Crystal record: Ag2Bi3 (P-3m1)

This crystal was derived from Ag2Sn3 (P-3m1; itself made from Au3In2 by substitution) by replacing Sn by Bi.

We optimised the atoms and lattice with plane-wave PBE in VASP, keeping the symmetry. For comparison we relaxed it with r2SCAN (VASP).

Computing times, on virtual CPUs of a shared server
Method | k-points | One run
PBE (VASP) | 9×9×6 | 3.3 min on 1 CPU
r2SCAN (VASP) | 9×9×6 | 5.3 min on 2 CPUs
One run is the wall time to compute the 5-atom cell from scratch, at fixed geometry with those k-points, plus any analysis of its bands, orbitals and charges, which differs between methods.

A machine-learned potential finds that this structure, once disturbed, distorts and gains at least 33 meV per atom. The density of states is a broadened average over interpolated bands, and can be 20% or more from the value at the Fermi level itself.

The crystal is trigonal (P-3m1). Its primitive cell in POSCAR format:
Ag2Bi3
1.0
2.4949 0 4.3213
2.4949 0 -4.3213
0 6.5162 0
Ag Bi
2 3
Direct
0.6667 0.3333 0.1943
0.3333 0.6667 0.8057
0.6667 0.3333 0.6685
0.3333 0.6667 0.3315
0 0 0

Formation energy (eV/atom): PBE gives 0.085
Volume per atom (Å³): PBE gives 28.10, r2SCAN gives 27.51
Density of states at E_F (states/eV per atom): PBE gives 0.44, r2SCAN gives 0.42

It has no band gap in PBE. The machine-learned potential PET-OMat-S has no result, as it relaxes the crystal to another structure.

At 0 K, local-orbital PBE+D3(BJ) in the program CP2K finds no imaginary vibration at the zone centre. In PBE it is unstable against its elements.